Relaxed structures: MgS

A uniaxial stress strained MgS along [111]. Positive strain is tensile. The atoms and the rest of the lattice relaxed, so that the only stress is the imposed one.

MgS (F-43m), -0.75% uniaxial strain along [111], relaxed in r2SCAN (GPAW):
{"group": "R3m", "cell": {"a": 4.012, "c": 9.735}, "sites": [["Mg", "3a", 0, 0, 0.9994], ["S", "3a", 0, 0, 0.2506]]}

MgS (F-43m), +0.75% uniaxial strain along [111], relaxed in r2SCAN (GPAW):
{"group": "R3m", "cell": {"a": 3.996, "c": 9.882}, "sites": [["Mg", "3a", 0, 0, 0.9994], ["S", "3a", 0, 0, 0.7506]]}

MgS (F-43m), +1.5% uniaxial strain along [111], relaxed in r2SCAN (GPAW):
{"group": "R3m", "cell": {"a": 3.988, "c": 9.955}, "sites": [["Mg", "3a", 0, 0, 0.9989], ["S", "3a", 0, 0, 0.7511]]}

MgS (F-43m), +1.5% uniaxial strain along [111], other dimensions held, relaxed in r2SCAN (GPAW):
{"group": "R3m", "cell": {"a": 4.004, "c": 9.955}, "sites": [["Mg", "3a", 0, 0, 0.0009], ["S", "3a", 0, 0, 0.2491]]}
